Relaxed structures: Hf3FeCo8

One point defect at a time was put into Hf3FeCo8: Hf vacancy (next to 12 Co, 1 Fe and 3 Hf); Co-on-Hf antisite (next to 12 Co, 1 Fe and 3 Hf). The perfect cell has 36 atoms. Its lattice was held, and the atoms relaxed.

Hf3FeCo8 (R3m), spin-polarized, relaxed in PBEsol:
{"group": "R3m", "cell": {"a": 4.74, "c": 23.232}, "sites": [["Co", "3a", 0, 0, 0.3174], ["Co", "3a", 0, 0, 0.8175], ["Co", "9b", 0.1673, 0.3346, 0.9019], ["Co", "9b", 0.1674, 0.3348, 0.3999], ["Fe", "3a", 0, 0, 0.634], ["Hf", "3a", 0, 0, 0.0001], ["Hf", "3a", 0, 0, 0.1287], ["Hf", "3a", 0, 0, 0.5131]]}

Hf3FeCo8 (R3m), spin-polarized, relaxed in r2SCAN (doubtful):
{"group": "R3m", "cell": {"a": 4.809, "c": 23.608}, "sites": [["Co", "3a", 0, 0, 0.3176], ["Co", "3a", 0, 0, 0.8175], ["Co", "9b", 0.0011, 0.5005, 0.5686], ["Co", "9b", 0.1671, 0.3342, 0.4003], ["Fe", "3a", 0, 0, 0.6324], ["Hf", "3a", 0, 0, 0.0013], ["Hf", "3a", 0, 0, 0.1289], ["Hf", "3a", 0, 0, 0.5117]]}

A neutral Hf vacancy (next to 12 Co, 1 Fe and 3 Hf) in Hf3FeCo8 (R3m), 36-atom cell, spin-polarized, relaxed in PBEsol:
35
Lattice="2.3702 -1.3684 -7.7439 0 -8.2105 0 -7.1105 4.1052 0" pbc="T T T"
Co -2.362 -4.101 -7.387
Co 0 -0.01 -7.387
Co -4.746 0.003 -7.347
Fe -2.366 -6.841 -6.934
Fe -4.739 -2.741 -6.934
Fe 0.004 -2.739 -6.642
Co 0.001 -6.868 -5.48
Co -3.533 -4.777 -5.48
Co -1.162 -4.79 -5.486
Co 1.156 -4.791 -5.466
Co -2.36 -2.717 -5.487
Co -3.575 -0.673 -5.465
Co -1.197 -0.703 -5.487
Co 1.197 -0.704 -5.486
Co -4.754 1.394 -5.466
Hf -2.369 -6.842 -4.091
Hf -4.74 -2.738 -4.091
Co -0.003 -5.588 -3.511
Co -4.643 -5.414 -3.511
Co -2.461 -1.316 -3.52
Hf -2.066 -3.93 -3.115
Hf 0 -0.351 -3.115
Hf -5.036 0.171 -3.102
Co -1.17 -6.19 -1.569
Co -3.535 -6.121 -1.571
Co -4.705 -4.102 -1.569
Co -5.947 -2.088 -1.571
Co -3.577 -2.019 -1.578
Co -2.409 0.002 -1.578
Co 0.001 -4.134 -1.466
Co -1.221 -2.032 -1.462
Co -5.9 2.066 -1.466
Hf -2.375 -4.097 -0.056
Hf -4.723 -0.01 -0.054
Hf -0.009 0 -0.056

A neutral Hf vacancy (next to 12 Co, 1 Fe and 3 Hf) in Hf3FeCo8 (R3m), 36-atom cell, spin-polarized, relaxed in r2SCAN (doubtful):
35
Lattice="2.4043 -1.3881 -7.8694 0 -8.3289 0 -7.213 4.1644 0" pbc="T T T"
Co -0.002 -8.322 -7.507
Co -2.411 -4.166 -7.507
Co -4.793 -0.009 -7.462
Fe -4.811 -2.753 -7.059
Fe -2.425 1.378 -7.059
Fe 0 -2.776 -6.718
Co 0.004 -6.946 -5.573
Co -3.6 -4.86 -5.573
Co -1.184 -4.838 -5.566
Co 1.172 -4.842 -5.556
Co -2.385 -2.767 -5.568
Co -3.61 -0.692 -5.56
Co -1.201 -0.716 -5.568
Co 1.194 -0.72 -5.566
Co -4.838 1.406 -5.556
Hf -2.4 -6.932 -4.171
Hf -4.814 -2.785 -4.171
Co -0.001 -5.648 -3.568
Co -4.726 -5.504 -3.568
Co -2.494 -1.337 -3.561
Hf -2.093 -3.978 -3.152
Hf -0.005 -0.363 -3.152
Hf -5.112 0.175 -3.151
Co -1.186 -6.282 -1.606
Co -3.567 -6.207 -1.609
Co -4.77 -4.161 -1.606
Co -6.026 -2.136 -1.609
Co -3.638 -2.051 -1.597
Co -2.447 0.012 -1.597
Co 0.011 -4.21 -1.49
Co -1.221 -2.072 -1.48
Co -5.965 2.096 -1.49
Hf -2.423 -4.133 -0.059
Hf -4.752 -0.033 -0.066
Hf -0.037 0 -0.059

A neutral Co-on-Hf antisite (next to 12 Co, 1 Fe and 3 Hf) in Hf3FeCo8 (R3m), 36-atom cell, spin-polarized, relaxed in PBEsol:
36
Lattice="2.3702 -1.3684 -7.7439 0 -8.2105 0 -7.1105 4.1052 0" pbc="T T T"
Co 0 -8.206 -7.38
Co -2.374 -4.107 -7.38
Co -4.738 -0.001 -7.35
Fe -4.741 -2.737 -6.965
Fe -2.37 1.369 -6.965
Fe 0.002 -2.738 -6.734
Co 0 -6.851 -5.47
Co -3.548 -4.785 -5.47
Co -1.168 -4.758 -5.462
Co 1.163 -4.758 -5.45
Co -2.334 -2.737 -5.462
Co -3.561 -0.681 -5.462
Co -1.166 -0.715 -5.462
Co 1.167 -0.715 -5.462
Co -4.779 1.372 -5.45
Co 0.003 -2.738 -4.247
Hf -4.74 -2.736 -4.141
Hf -2.371 1.368 -4.141
Co -4.728 -5.463 -3.504
Co -0.003 -5.49 -3.504
Co -2.377 -1.364 -3.507
Hf -2.203 -4.008 -3.063
Hf 0 -0.194 -3.063
Hf -4.907 0.096 -3.057
Co -1.174 -6.176 -1.566
Co -3.544 -6.136 -1.566
Co -4.719 -4.106 -1.566
Co -5.938 -2.074 -1.566
Co -3.565 -2.032 -1.563
Co -2.393 -0.002 -1.563
Co 0.001 -4.118 -1.513
Co -1.195 -2.047 -1.515
Co -5.914 2.058 -1.513
Hf -2.37 -4.09 -0.026
Hf -4.727 -0.008 -0.024
Hf -0.013 -0.008 -0.026

A neutral Co-on-Hf antisite (next to 12 Co, 1 Fe and 3 Hf) in Hf3FeCo8 (R3m), 36-atom cell, spin-polarized, relaxed in r2SCAN (doubtful):
36
Lattice="2.4043 -1.3881 -7.8694 0 -8.3289 0 -7.213 4.1644 0" pbc="T T T"
Co -0.001 -8.309 -7.503
Co -2.422 -4.173 -7.503
Co -4.786 -0.013 -7.496
Fe -4.808 -2.771 -7.061
Fe -2.409 1.385 -7.061
Fe 0.001 -2.777 -6.723
Co 0.002 -6.93 -5.557
Co -3.615 -4.865 -5.557
Co -1.191 -4.827 -5.558
Co 1.188 -4.831 -5.554
Co -2.378 -2.779 -5.557
Co -3.599 -0.698 -5.554
Co -1.187 -0.716 -5.557
Co 1.181 -0.719 -5.558
Co -4.84 1.386 -5.554
Hf -2.404 -6.936 -4.189
Hf -4.812 -2.779 -4.189
Co 0.005 -2.779 -4.225
Co -0.001 -5.58 -3.564
Co -4.785 -5.538 -3.564
Co -2.433 -1.371 -3.552
Hf -2.226 -4.056 -3.117
Hf -0.005 -0.208 -3.117
Hf -4.983 0.101 -3.117
Co -1.196 -6.257 -1.595
Co -3.587 -6.22 -1.598
Co -4.797 -4.165 -1.595
Co 0.011 -4.188 -1.569
Co -6.025 -2.112 -1.598
Co -3.627 -2.071 -1.586
Co -1.21 -2.078 -1.561
Co -2.425 0.012 -1.586
Co -5.984 2.084 -1.569
Hf -4.762 -0.027 -0.054
Hf -2.407 -4.123 -0.05
Hf -0.037 -0.018 -0.05
